Relaxed structures: Ti2CN

The amount of P in Ti2CN was varied, by putting it in place of one N atom in cells of 28 and 16 atoms. In each cell the atoms and the lattice relaxed.

P substituting for N in Ti2CN (R-3m), 14.3% P, relaxed in PBEsol (VASP):
{"group": "R-3", "cell": {"a": 8.055, "c": 14.935}, "sites": [["C", "3b", 0, 0, 0.5], ["C", "18f", 0.0523, 0.2387, 0.1657], ["N", "18f", 0.0443, 0.2343, 0.6663], ["P", "3a", 0, 0, 0], ["Ti", "6c", 0, 0, 0.2505], ["Ti", "18f", 0.0455, 0.2362, 0.417], ["Ti", "18f", 0.0496, 0.2552, 0.9121]]}

P substituting for N in Ti2CN (R-3m), 25% P, relaxed in PBEsol (VASP):
{"group": "R-3m", "cell": {"a": 6.151, "c": 15.086}, "sites": [["C", "3a", 0, 0, 0], ["C", "9e", 0, 0.5, 0], ["N", "9d", 0, 0.5, 0.5], ["P", "3b", 0, 0, 0.5], ["Ti", "6c", 0, 0, 0.2513], ["Ti", "18h", 0.0169, 0.5084, 0.7459]]}
